Relaxed structures: Cd3Zn3S4Te2

One point defect at a time was put into Cd3Zn3S4Te2: Cd vacancy (site 3 of 3); Zn-on-Cd antisite (site 3 of 3); Cd-on-Te antisite (next to 1 Cd and 3 Zn). The perfect cell has 36 atoms. Its lattice was held, and the atoms relaxed.

Cd3Zn3S4Te2 (Cm), relaxed in r2SCAN:
{"group": "Cm", "cell": {"a": 15.351, "b": 4.142, "c": 9.924, "beta": 105.56}, "sites": [["Cd", "2a", 0.0462, 0.5, 0.0903], ["Cd", "2a", 0.118, 0.5, 0.7184], ["Cd", "2a", 0.3863, 0.5, 0.7736], ["S", "2a", 0.0987, 0, 0.5609], ["S", "2a", 0.2682, 0.5, 0.9117], ["S", "2a", 0.3122, 0.5, 0.5124], ["S", "2a", 0.4847, 0, 0.8289], ["Te", "2a", 0.1629, 0, 0.1848], ["Te", "2a", 0.4259, 0, 0.2529], ["Zn", "2a", 0.2248, 0, 0.4587], ["Zn", "2a", 0.28, 0, 0.04], ["Zn", "2a", 0.4421, 0.5, 0.4174]]}

A neutral Cd vacancy (site 3 of 3) in Cd3Zn3S4Te2 (Cm), 36-atom cell, relaxed in r2SCAN:
35
Lattice="7.6753 6.2133 -0.0051 -7.6753 6.2133 0.0051 -2.6565 0 9.5619" pbc="T T T"
S 3.357 4.131 0.854
S -4.32 6.213 0.877
S 3.357 8.296 0.854
S -0.198 2.069 1.634
S -0.198 10.358 1.634
S -0.309 6.213 1.706
Cd 1.114 4.217 2.129
Cd 1.114 8.21 2.129
Cd -6.46 6.213 2.159
Cd -2.531 2.145 2.747
Cd -2.531 10.282 2.747
S -2.678 4.196 4.163
S 4.993 6.213 4.185
S -2.678 8.231 4.163
S 1.556 4.141 4.655
S -6.11 6.213 4.68
S 1.556 8.286 4.655
Zn -4.812 4.135 5.081
Zn 2.752 6.213 5.084
Zn -4.812 8.291 5.081
Zn -0.756 4.159 5.466
Zn -8.351 6.213 5.539
Zn -0.756 8.268 5.466
Te -0.817 2.093 7.163
Te -0.855 6.213 7.178
Te -0.817 10.333 7.163
Te 2.998 6.213 7.748
Te -4.685 4.164 7.758
Te -4.685 8.262 7.758
Cd -3.116 2.086 8.726
Cd -3.116 10.34 8.726
Cd -3.106 6.213 8.84
Zn -6.847 4.22 9.297
Zn 0.826 6.213 9.256
Zn -6.847 8.207 9.297

A neutral Cd vacancy (site 3 of 3) in Cd3Zn3S4Te2 (Cm), 36-atom cell, relaxed in PBEsol:
35
Lattice="7.606 6.1581 -0.0077 -7.606 6.1581 0.0077 -2.6359 0 9.4887" pbc="T T T"
S 3.329 4.093 0.859
S -4.246 6.158 0.923
S 3.329 8.223 0.859
S -0.199 2.053 1.612
S -0.199 10.263 1.612
S -0.334 6.158 1.698
Cd 1.1 4.185 2.108
Cd -6.409 6.158 2.132
Cd 1.1 8.131 2.108
Cd -2.503 2.126 2.734
Cd -2.503 10.19 2.734
S -2.65 4.185 4.108
S -2.65 8.131 4.108
S 4.949 6.158 4.151
S 1.537 4.1 4.615
S -6.057 6.158 4.637
S 1.537 8.216 4.615
Zn -4.771 4.098 5.033
Zn 2.72 6.158 5.037
Zn -4.771 8.218 5.033
Zn -0.755 4.114 5.425
Zn -0.755 8.203 5.425
Zn -8.276 6.158 5.503
Te -0.804 2.075 7.118
Te -0.838 6.158 7.123
Te -0.804 10.242 7.118
Te -4.655 4.139 7.691
Te 2.963 6.158 7.681
Te -4.655 8.177 7.691
Cd -3.099 2.077 8.649
Cd -3.099 10.24 8.649
Cd -3.066 6.158 8.771
Zn -6.791 4.19 9.247
Zn 0.817 6.158 9.198
Zn -6.791 8.127 9.247

A neutral Zn-on-Cd antisite (site 3 of 3) in Cd3Zn3S4Te2 (Cm), 36-atom cell, relaxed in r2SCAN:
36
Lattice="7.6753 6.2133 -0.0051 -7.6753 6.2133 0.0051 -2.6565 0 9.5619" pbc="T T T"
S 3.302 4.148 0.858
S 3.302 8.279 0.858
S -4.212 6.213 0.959
S -0.209 2.056 1.632
S -0.209 10.371 1.632
S -0.364 6.213 1.708
Cd 1.096 4.166 2.165
Cd -6.475 6.213 2.156
Cd 1.096 8.26 2.165
Cd -2.557 2.1 2.696
Zn -2.538 6.213 2.711
Cd -2.557 10.327 2.696
S -2.67 4.266 4.106
S -2.67 8.16 4.106
S 4.994 6.213 4.182
S 1.594 4.139 4.655
S -6.104 6.213 4.663
S 1.594 8.288 4.655
Zn -4.871 4.173 5.142
Zn -4.871 8.253 5.142
Zn 2.785 6.213 5.166
Zn -0.666 4.166 5.559
Zn -8.349 6.213 5.581
Zn -0.666 8.261 5.559
Te -0.836 2.078 7.146
Te -0.836 10.349 7.146
Te -0.877 6.213 7.17
Te -4.661 4.137 7.775
Te 3.003 6.213 7.788
Te -4.661 8.29 7.775
Cd -3.123 2.068 8.694
Cd -3.166 6.213 8.749
Cd -3.123 10.358 8.694
Zn -6.821 4.149 9.211
Zn 0.826 6.213 9.182
Zn -6.821 8.278 9.211

A neutral Zn-on-Cd antisite (site 3 of 3) in Cd3Zn3S4Te2 (Cm), 36-atom cell, relaxed in PBEsol:
36
Lattice="7.606 6.1581 -0.0077 -7.606 6.1581 0.0077 -2.6359 0 9.4887" pbc="T T T"
S 3.273 4.111 0.858
S 3.273 8.206 0.858
S -4.177 6.158 0.956
S -0.207 2.038 1.614
S -0.207 10.278 1.614
S -0.357 6.158 1.688
Cd 1.086 4.129 2.149
Cd -6.42 6.158 2.144
Cd 1.086 8.187 2.149
Cd -2.528 2.079 2.675
Zn -2.514 6.158 2.688
Cd -2.528 10.237 2.675
S -2.644 4.225 4.074
S 4.95 6.158 4.146
S -2.644 8.091 4.074
S 1.575 4.102 4.619
S -6.05 6.158 4.63
S 1.575 8.214 4.619
Zn -4.831 4.132 5.099
Zn 2.755 6.158 5.118
Zn -4.831 8.184 5.099
Zn -0.667 4.128 5.511
Zn -8.277 6.158 5.537
Zn -0.667 8.188 5.511
Te -0.827 2.06 7.094
Te -0.869 6.158 7.118
Te -0.827 10.256 7.094
Te -4.626 4.099 7.715
Te 2.97 6.158 7.723
Te -4.626 8.217 7.715
Cd -3.095 2.049 8.625
Cd -3.095 10.267 8.625
Cd -3.14 6.158 8.679
Zn 0.813 6.158 9.123
Zn -6.767 4.113 9.154
Zn -6.767 8.204 9.154

A neutral Cd-on-Te antisite (next to 1 Cd and 3 Zn) in Cd3Zn3S4Te2 (Cm), 36-atom cell, relaxed in r2SCAN:
36
Lattice="7.6753 6.2133 -0.0051 -7.6753 6.2133 0.0051 -2.6565 0 9.5619" pbc="T T T"
S 3.286 4.142 0.808
S -4.349 6.29 0.908
S 3.327 8.208 0.902
S -0.279 2.127 1.537
S -0.279 6.157 1.537
S -0.184 10.356 1.915
Cd 1.123 4.142 2.17
Cd -6.555 6.336 2.167
Cd 1.12 8.161 2.162
Cd -2.619 10.356 2.644
Cd -2.555 2.114 2.714
Cd -2.555 6.171 2.714
S 4.962 6.215 4.147
S -2.713 8.283 4.152
S -2.671 4.142 4.274
S 1.655 8.209 4.647
S 1.589 4.142 4.674
S -6.02 6.289 4.652
Zn -4.898 4.142 5.168
Zn -8.315 6.125 5.296
Zn 2.815 6.169 5.264
Zn -4.86 8.329 5.27
Zn -0.64 8.372 5.291
Zn -0.621 4.142 5.658
Cd -0.616 10.356 6.978
Te -0.852 1.948 7.14
Te -0.852 6.337 7.14
Te -5.101 4.142 7.793
Te 3.197 6.015 7.875
Te -4.478 8.482 7.88
Cd -3.282 2.174 8.56
Cd -3.282 6.11 8.56
Cd -2.531 10.356 8.96
Zn 0.899 6.189 9.133
Zn -6.776 8.309 9.138
Zn -7.416 4.142 9.464

A neutral Cd-on-Te antisite (next to 1 Cd and 3 Zn) in Cd3Zn3S4Te2 (Cm), 36-atom cell, relaxed in PBEsol:
36
Lattice="7.606 6.1581 -0.0077 -7.606 6.1581 0.0077 -2.6359 0 9.4887" pbc="T T T"
S 3.257 4.105 0.807
S -4.304 6.235 0.904
S 3.302 8.133 0.896
S -0.277 2.107 1.513
S -0.277 6.103 1.513
S -0.177 10.263 1.91
Cd 1.114 8.085 2.145
Cd 1.109 4.105 2.151
Cd -6.492 6.283 2.152
Cd -2.593 10.263 2.627
Cd -2.524 2.095 2.692
Cd -2.524 6.116 2.692
S 4.917 6.161 4.11
S -2.689 8.208 4.118
S -2.643 4.105 4.239
S 1.569 4.105 4.634
S -5.965 6.233 4.619
S 1.641 8.136 4.611
Zn -4.858 4.105 5.124
Zn 2.787 6.112 5.218
Zn -4.819 8.257 5.226
Zn -8.241 6.083 5.262
Zn -0.635 8.286 5.255
Zn -0.621 4.105 5.61
Cd -0.613 10.263 6.924
Te -0.852 1.93 7.09
Te -0.852 6.281 7.09
Te -5.073 4.105 7.734
Te 3.168 5.942 7.812
Te -4.438 8.427 7.819
Cd -3.268 2.15 8.489
Cd -3.268 6.06 8.489
Cd -2.503 10.263 8.905
Zn 0.887 6.133 9.069
Zn -6.719 8.235 9.077
Zn -7.354 4.105 9.399
